MgTlBiCl6 (P312)

MgTlBiCl6 was derived from MgTlSbCl6 (P312) by replacing Sb by Bi.

Structure relaxed by HSE06 in our DFT code. Relaxed separately: r2SCAN (our DFT code) and rVV10+SOC (our DFT code).

Computing times, on virtual CPUs of a shared AMD EPYC server
Method | k-points | One run
HSE06 (our DFT code) | 5×5×4 | 60 s on 4 CPUs
r2SCAN (our DFT code) | 5×5×4 | 50 s on 1 CPU
rVV10+SOC (our DFT code) | 5×5×4 | 28 s on 2 CPUs
mBJ (VASP) | 5×5×4 | not given
rMS-RPBEl (VASP) | 5×5×4 | not given
RS-DDH (VASP) | 3×3×2 | not given
One run is the wall time to compute the 9-atom cell from scratch, at fixed geometry with those k-points, plus any analysis of its bands, orbitals and charges, which differs between methods. One run of RS-DDH (VASP) leaves out the run for its permittivity.

The crystal is trigonal (P312). Its primitive cell in fractional coordinates:
a, b, c = 6.848, 6.848, 7.114 Å; α, β, γ = 90°, 90°, 120°
Mg 0.3333 0.6667 0.5
Cl 0.0217 0.3815 0.7074
Cl 0.6185 0.6402 0.7074
Cl 0.3598 0.9783 0.7074
Cl 0.6185 0.9783 0.2926
Cl 0.3598 0.3815 0.2926
Cl 0.0217 0.6402 0.2926
Bi 0.6667 0.3333 0.5
Tl 0 0 0

Mg has 6 Cl at 2.53 Å; Tl has 6 Cl at 3.28 Å; Bi has 6 Cl at 2.72 Å.

Property | Method and value
Band gap (eV) | HSE06 gives 4.59, r2SCAN gives 4.00, rVV10+SOC gives 2.28
Formation energy (eV/atom) | HSE06 gives −1.394, r2SCAN gives −1.513, rVV10+SOC gives −1.418
Volume per atom (Å³) | HSE06 gives 32.10, r2SCAN gives 31.16, rVV10+SOC gives 30.24
Bulk modulus (GPa) | rVV10+SOC gives 21
Harmonic-mean electron mass (m_e) | rVV10+SOC gives 1.426
Harmonic-mean hole mass (m_e) | r2SCAN gives 1.95, rVV10+SOC gives 2.17

In HSE06 the gap is direct. rMS-RPBEl in the program VASP disagrees on the harmonic-mean hole mass, giving 3.34 m_e. Local-orbital LDA in the program SIESTA disagrees on the harmonic-mean electron mass, giving 0.930 m_e.

At 0 K, HSE06 finds no imaginary vibration at the zone centre, though rVV10+SOC finds a vibration that is very soft or unstable.